Relaxed structures: TiTaMo2

In TiTaMo2, every Mo atom was replaced by Nb or W. Each began in the structure of TiTaMo2, and the atoms and the lattice relaxed within its symmetry.

TiTaMo2 (P4mm), relaxed in AM05 (VASP):
{"group": "P4mm", "cell": {"a": 3.137, "c": 6.458}, "sites": [["Mo", "1a", 0, 0, 0.4918], ["Mo", "1b", 0.5, 0.5, 0.2597], ["Ta", "1a", 0, 0, 0.0072], ["Ti", "1b", 0.5, 0.5, 0.7413]]}

TiTaNb2 (P4mm), relaxed in AM05 (VASP):
{"group": "P4mm", "cell": {"a": 3.266, "c": 6.496}, "sites": [["Nb", "1a", 0, 0, 0.4986], ["Nb", "1b", 0.5, 0.5, 0.25], ["Ta", "1a", 0, 0, 0.0021], ["Ti", "1b", 0.5, 0.5, 0.7493]]}

TiTaNb2 (P4mm), relaxed in r2SCAN (our DFT code):
{"group": "P4mm", "cell": {"a": 3.285, "c": 6.582}, "sites": [["Nb", "1a", 0, 0, 0.4952], ["Nb", "1b", 0.5, 0.5, 0.2507], ["Ta", "1a", 0, 0, 0.005], ["Ti", "1b", 0.5, 0.5, 0.7491]]}

TiTaW2 (P4mm), relaxed in AM05 (VASP):
{"group": "P4mm", "cell": {"a": 3.148, "c": 6.466}, "sites": [["Ta", "1a", 0, 0, 0.0059], ["Ti", "1b", 0.5, 0.5, 0.7417], ["W", "1a", 0, 0, 0.4925], ["W", "1b", 0.5, 0.5, 0.2599]]}

TiTaNb2 (P4mm), held on the lattice of TiTaMo2, relaxed in PBEsol (our DFT code):
{"group": "P4mm", "cell": {"a": 3.141, "c": 6.465}, "sites": [["Nb", "1a", 0, 0, 0.4997], ["Nb", "1b", 0.5, 0.5, 0.2521], ["Ta", "1a", 0, 0, 0.0003], ["Ti", "1b", 0.5, 0.5, 0.7479]]}

TiTaNb2 (P4mm), held on the lattice of TiTaMo2, relaxed in AM05 (VASP):
{"group": "P4mm", "cell": {"a": 3.137, "c": 6.458}, "sites": [["Nb", "1a", 0, 0, 0.5013], ["Nb", "1b", 0.5, 0.5, 0.251], ["Ta", "1a", 0, 0, 0.9992], ["Ti", "1b", 0.5, 0.5, 0.7485]]}

TiTaNb2 (P4mm), held on the lattice of TiTaMo2, relaxed in r2SCAN (our DFT code):
{"group": "P4mm", "cell": {"a": 3.159, "c": 6.548}, "sites": [["Nb", "1a", 0, 0, 0.4977], ["Nb", "1b", 0.5, 0.5, 0.2522], ["Ta", "1a", 0, 0, 0.0022], ["Ti", "1b", 0.5, 0.5, 0.7479]]}
